Computed properties of Co3Zn2 (R-3m)

The starting structure is that of Co (Fm-3m), with 2/5 of the Co replaced by Zn in one ordered arrangement.

Method
Structure relaxed by PBE in the program VASP. Also run on that structure: all-electron LDA (FLEUR).

Computing times, on virtual CPUs of a shared server
Method | k-points | One run
PBE (VASP) | 17×17×17 | not given
LDA (FLEUR) | 17×17×17 | 17 min on 8 CPUs
One run is the wall time to compute the 5-atom cell from scratch, at fixed geometry with those k-points, plus any analysis of its bands, orbitals and charges, which differs between methods.

The density of states is a broadened average over interpolated bands, and can be 20% or more from the value at the Fermi level itself. The spins were started parallel.

Structure
The crystal is trigonal (R-3m). Its primitive cell in JSON:
{"lattice_angstrom": [[-2.5778, 0.0, 0.0], [1.2889, -2.2325, 0.0], [1.2889, 0.7442, 10.4194]], "species": ["Co", "Co", "Co", "Zn", "Zn"], "fractional": [[0.394, 0.197, 0.591], [0.606, 0.803, 0.409], [0.0, 0.0, 0.0], [0.1983, 0.5991, 0.7974], [0.8017, 0.4009, 0.2026]]}

Properties
Property | PBE | LDA
Formation energy (eV/atom) | 0.042 | n/a
Spin moment per atom (μB) | 0.88 | 0.81
Volume per atom (Å³) | 11.99 | n/a
Density of states within 0.4 eV of E_F (states/eV per atom) | 0.95 | 1.04

It has no band gap in PBE, and the states at the Fermi level are mainly Co d.

Stability
In PBE it is unstable against its elements.